Relaxed structures: CuIn4

One point defect at a time was put into CuIn4: Cu vacancy; C interstitial; N interstitial. The perfect cell has 30 atoms. Its lattice was held, and the atoms relaxed.

CuIn4 (C2/m), relaxed in r2SCAN:
{"group": "C2/m", "cell": {"a": 8.892, "b": 8.892, "c": 5.874, "beta": 90.0}, "sites": [["Cu", "4g", 0, 0.2502, 0], ["In", "4i", 0.0406, 0.5, 0.7414], ["In", "4i", 0.0409, 0, 0.2584], ["In", "8j", 0.2496, 0.2093, 0.7419]]}

CuIn4 (C2/m), relaxed in PBEsol:
{"group": "C2/m", "cell": {"a": 8.84, "b": 8.84, "c": 5.769, "beta": 90.0}, "sites": [["Cu", "4g", 0, 0.2502, 0], ["In", "4i", 0.0665, 0.5, 0.7406], ["In", "4i", 0.0668, 0, 0.2593], ["In", "8j", 0.2494, 0.1836, 0.7407]]}

A neutral Cu vacancy in CuIn4 (C2/m), 30-atom cell, relaxed in r2SCAN:
{"group": "C2", "cell": {"a": 14.734, "b": 8.892, "c": 10.657, "beta": 93.67}, "sites": [["Cu", "2a", 0, 0.5002, 0], ["Cu", "4c", 0.1647, 0.9997, 0.6682], ["Cu", "4c", 0.1669, 0.5, 0.6668], ["In", "4c", 0.0031, 0.5336, 0.252], ["In", "4c", 0.0031, 0.9641, 0.2423], ["In", "4c", 0.07, 0.2496, 0.6015], ["In", "4c", 0.0728, 0.2424, 0.1065], ["In", "4c", 0.0917, 0.7495, 0.5569], ["In", "4c", 0.0968, 0.7583, 0.0571], ["In", "4c", 0.1627, 0.0332, 0.4142], ["In", "4c", 0.1643, 0.4662, 0.4127], ["In", "4c", 0.166, 0.038, 0.9223], ["In", "4c", 0.1695, 0.4651, 0.9201], ["In", "4c", 0.2354, 0.749, 0.2697], ["In", "4c", 0.2407, 0.7511, 0.7762]]}

A neutral Cu vacancy in CuIn4 (C2/m), 30-atom cell, relaxed in PBEsol:
{"group": "C2", "cell": {"a": 14.535, "b": 8.84, "c": 10.556, "beta": 94.33}, "sites": [["Cu", "2a", 0, 0.5011, 0], ["Cu", "4c", 0.1658, 0.9995, 0.6683], ["Cu", "4c", 0.1661, 0.4998, 0.6646], ["In", "4c", 0.0029, 0.9315, 0.245], ["In", "4c", 0.0032, 0.566, 0.2526], ["In", "4c", 0.0579, 0.2487, 0.6246], ["In", "4c", 0.0626, 0.2446, 0.1288], ["In", "4c", 0.1018, 0.7502, 0.5345], ["In", "4c", 0.1082, 0.7569, 0.0382], ["In", "4c", 0.1628, 0.065, 0.4153], ["In", "4c", 0.1632, 0.4326, 0.4124], ["In", "4c", 0.1674, 0.0697, 0.9213], ["In", "4c", 0.1701, 0.4356, 0.9191], ["In", "4c", 0.2252, 0.7498, 0.2919], ["In", "4c", 0.2301, 0.7496, 0.7952]]}

A neutral C interstitial in CuIn4 (C2/m), 30-atom cell, relaxed in PBEsol:
31
Lattice="6.2509 0 5.7689 0 6.2509 5.7689 -6.2509 -6.2509 5.7689" pbc="T T T"
In -2.044 -1.153 4.18
In 1.946 1.251 4.286
In -1.315 1.907 4.287
Cu -3.127 -3.199 5.679
Cu -0.01 0.041 5.712
Cu -0.011 6.142 5.782
In -1.113 -2.031 7.067
In -5.068 -4.382 7.186
In -4.246 -1.204 7.15
In 1.922 -1.176 7.243
In 4.25 1.021 7.23
In -2.04 1.079 7.228
In -1.201 4.143 7.229
In 1.214 1.965 7.257
In 1.966 5.097 7.314
In -2.029 -1.241 9.731
In -1.16 -4.376 10.027
In 1.094 -2.088 9.983
In -4.321 1.084 9.98
In -1.177 1.928 9.985
In 1.087 4.254 10.01
In -5.088 -1.99 10.066
In 1.804 1.021 10.074
In 4.14 5.092 10.16
Cu 2.976 3.041 11.544
Cu -2.938 -3.006 11.623
Cu -0.257 -0.255 11.565
C -2.113 -1.1 12.049
In -2.07 1.111 13.049
In 1.036 1.832 12.992
In -0.862 -2.305 13.472

A neutral N interstitial in CuIn4 (C2/m), 30-atom cell, relaxed in PBEsol:
31
Lattice="6.2509 0 5.7689 0 6.2509 5.7689 -6.2509 -6.2509 5.7689" pbc="T T T"
In 2.01 1.101 4.239
In -1.995 -1.173 4.27
In -1.161 1.904 4.295
Cu -3.166 -3.223 5.664
Cu 0.069 -0.058 5.691
Cu 6.182 0.009 5.792
Cu 3.08 3.109 5.759
In -0.995 -2.2 7.038
In -5.09 -4.338 7.261
In -4.364 -1.329 7.284
In 1.994 -1.196 7.252
In -1.844 1.138 7.296
In 4.256 1.16 7.281
In 1.192 1.883 7.276
In -1.164 4.291 7.326
In 1.897 5.063 7.275
N -2.374 -0.843 8.047
In -1.188 -4.287 10.038
In 1.13 -2.003 10.003
In -4.377 1.082 10.033
In 1.201 4.169 10.046
In -5.223 -2.05 10.11
In 1.979 1.084 10.102
In -1.1 1.946 10.081
In -2.024 -1.171 10.173
In 4.213 5.052 10.152
Cu -0.004 -0.092 11.586
Cu 3.155 3.019 11.637
In -2.02 1.085 13.038
In 1.15 1.891 13.053
In -1.252 -2.005 13.159
